Relaxed structures: CaNbPd6

In CaNbPd6, one Ca atom in 4 was replaced by Mg or La. All runs used one cell of 32 atoms, in which the atoms and the lattice relaxed.

CaNbPd6 (P4/mmm), relaxed in BEEF-vdW (VASP):
{"group": "P4/mmm", "cell": {"a": 4.063, "c": 8.188}, "sites": [["Ca", "1a", 0, 0, 0], ["Nb", "1b", 0, 0, 0.5], ["Pd", "1c", 0.5, 0.5, 0], ["Pd", "1d", 0.5, 0.5, 0.5], ["Pd", "4i", 0, 0.5, 0.2689]]}

CaNbPd6 (P4/mmm), relaxed in r2SCAN+SOC (our DFT code):
{"group": "P4/mmm", "cell": {"a": 4.003, "c": 8.049}, "sites": [["Ca", "1a", 0, 0, 0], ["Nb", "1b", 0, 0, 0.5], ["Pd", "1c", 0.5, 0.5, 0], ["Pd", "1d", 0.5, 0.5, 0.5], ["Pd", "4i", 0, 0.5, 0.2681]]}

CaNbPd6 (P4/mmm), relaxed in HSE06 (our DFT code):
{"group": "P4/mmm", "cell": {"a": 3.999, "c": 8.068}, "sites": [["Ca", "1a", 0, 0, 0], ["Nb", "1b", 0, 0, 0.5], ["Pd", "1c", 0.5, 0.5, 0], ["Pd", "1d", 0.5, 0.5, 0.5], ["Pd", "4i", 0, 0.5, 0.27]]}

Mg substituting for Ca in CaNbPd6 (P4/mmm), 1 in 4, relaxed in r2SCAN (our DFT code):
{"group": "I4/mmm", "cell": {"a": 7.966, "c": 16.037}, "sites": [["Ca", "2b", 0, 0, 0.5], ["Ca", "4c", 0, 0.5, 0], ["Mg", "2a", 0, 0, 0], ["Nb", "4d", 0, 0.5, 0.25], ["Nb", "4e", 0, 0, 0.251], ["Pd", "8f", 0.25, 0.25, 0.25], ["Pd", "8h", 0.242, 0.242, 0], ["Pd", "16n", 0, 0.2468, 0.1325], ["Pd", "16n", 0, 0.2508, 0.367]]}

Mg substituting for Ca in CaNbPd6 (P4/mmm), 1 in 4, relaxed in PBEsol (our DFT code):
{"group": "I4/mmm", "cell": {"a": 7.91, "c": 15.884}, "sites": [["Ca", "2b", 0, 0, 0.5], ["Ca", "4c", 0, 0.5, 0], ["Mg", "2a", 0, 0, 0], ["Nb", "4d", 0, 0.5, 0.25], ["Nb", "4e", 0, 0, 0.251], ["Pd", "8f", 0.25, 0.25, 0.25], ["Pd", "8h", 0.2429, 0.2429, 0], ["Pd", "16n", 0, 0.247, 0.132], ["Pd", "16n", 0, 0.2508, 0.3675]]}

Mg substituting for Ca in CaNbPd6 (P4/mmm), 1 in 4, relaxed in BEEF-vdW (VASP):
{"group": "I4/mmm", "cell": {"a": 8.084, "c": 16.315}, "sites": [["Ca", "2b", 0, 0, 0.5], ["Ca", "4c", 0, 0.5, 0], ["Mg", "2a", 0, 0, 0], ["Nb", "4d", 0, 0.5, 0.25], ["Nb", "4e", 0, 0, 0.251], ["Pd", "8f", 0.25, 0.25, 0.25], ["Pd", "8h", 0.242, 0.242, 0], ["Pd", "16n", 0, 0.2469, 0.1329], ["Pd", "16n", 0, 0.2508, 0.3666]]}

Mg substituting for Ca in CaNbPd6 (P4/mmm), 1 in 4, relaxed in r2SCAN+SOC (our DFT code):
{"group": "I4/mmm", "cell": {"a": 7.965, "c": 16.041}, "sites": [["Ca", "2b", 0, 0, 0.5], ["Ca", "4c", 0, 0.5, 0], ["Mg", "2a", 0, 0, 0], ["Nb", "4d", 0, 0.5, 0.25], ["Nb", "4e", 0, 0, 0.251], ["Pd", "8f", 0.25, 0.25, 0.25], ["Pd", "8h", 0.2419, 0.2419, 0], ["Pd", "16n", 0, 0.2468, 0.1325], ["Pd", "16n", 0, 0.2508, 0.367]]}

Mg substituting for Ca in CaNbPd6 (P4/mmm), 1 in 4, relaxed in HSE06 (our DFT code):
{"group": "I4/mmm", "cell": {"a": 7.955, "c": 16.077}, "sites": [["Ca", "2b", 0, 0, 0.5], ["Ca", "4c", 0, 0.5, 0], ["Mg", "2a", 0, 0, 0], ["Nb", "4d", 0, 0.5, 0.25], ["Nb", "4e", 0, 0, 0.2508], ["Pd", "8f", 0.25, 0.25, 0.25], ["Pd", "8h", 0.2416, 0.2416, 0], ["Pd", "16n", 0, 0.2469, 0.1334], ["Pd", "16n", 0, 0.2508, 0.366]]}

La substituting for Ca in CaNbPd6 (P4/mmm), 1 in 4, relaxed in r2SCAN (our DFT code):
{"group": "I4/mmm", "cell": {"a": 8.036, "c": 16.145}, "sites": [["Ca", "2b", 0, 0, 0.5], ["Ca", "4c", 0, 0.5, 0], ["La", "2a", 0, 0, 0], ["Nb", "4d", 0, 0.5, 0.25], ["Nb", "4e", 0, 0, 0.2512], ["Pd", "8f", 0.25, 0.25, 0.25], ["Pd", "8h", 0.248, 0.248, 0.5], ["Pd", "16n", 0, 0.2499, 0.3657], ["Pd", "16n", 0, 0.2513, 0.135]]}

La substituting for Ca in CaNbPd6 (P4/mmm), 1 in 4, relaxed in PBEsol (our DFT code):
{"group": "I4/mmm", "cell": {"a": 7.968, "c": 16.009}, "sites": [["Ca", "2b", 0, 0, 0.5], ["Ca", "4c", 0, 0.5, 0], ["La", "2a", 0, 0, 0], ["Nb", "4d", 0, 0.5, 0.25], ["Nb", "4e", 0, 0, 0.2511], ["Pd", "8f", 0.25, 0.25, 0.25], ["Pd", "8h", 0.2484, 0.2484, 0.5], ["Pd", "16n", 0, 0.2499, 0.3662], ["Pd", "16n", 0, 0.2511, 0.1343]]}

La substituting for Ca in CaNbPd6 (P4/mmm), 1 in 4, relaxed in BEEF-vdW (VASP):
{"group": "I4/mmm", "cell": {"a": 8.156, "c": 16.41}, "sites": [["Ca", "2b", 0, 0, 0.5], ["Ca", "4c", 0, 0.5, 0], ["La", "2a", 0, 0, 0], ["Nb", "4d", 0, 0.5, 0.25], ["Nb", "4e", 0, 0, 0.2509], ["Pd", "8f", 0.25, 0.25, 0.25], ["Pd", "8h", 0.248, 0.248, 0.5], ["Pd", "16n", 0, 0.2499, 0.3653], ["Pd", "16n", 0, 0.2512, 0.1352]]}

La substituting for Ca in CaNbPd6 (P4/mmm), 1 in 4, relaxed in r2SCAN+SOC (our DFT code):
{"group": "I4/mmm", "cell": {"a": 8.035, "c": 16.146}, "sites": [["Ca", "2b", 0, 0, 0.5], ["Ca", "4c", 0, 0.5, 0], ["La", "2a", 0, 0, 0], ["Nb", "4d", 0, 0.5, 0.25], ["Nb", "4e", 0, 0, 0.2512], ["Pd", "8f", 0.25, 0.25, 0.25], ["Pd", "8h", 0.248, 0.248, 0.5], ["Pd", "16n", 0, 0.2499, 0.3657], ["Pd", "16n", 0, 0.2513, 0.135]]}

La substituting for Ca in CaNbPd6 (P4/mmm), 1 in 4, relaxed in HSE06 (our DFT code):
{"group": "I4/mmm", "cell": {"a": 8.027, "c": 16.156}, "sites": [["Ca", "2b", 0, 0, 0.5], ["Ca", "4c", 0, 0.5, 0], ["La", "2a", 0, 0, 0], ["Nb", "4d", 0, 0.5, 0.25], ["Nb", "4e", 0, 0, 0.2513], ["Pd", "8f", 0.25, 0.25, 0.25], ["Pd", "8h", 0.2486, 0.2486, 0.5], ["Pd", "16n", 0, 0.2499, 0.3648], ["Pd", "16n", 0, 0.2509, 0.1356]]}
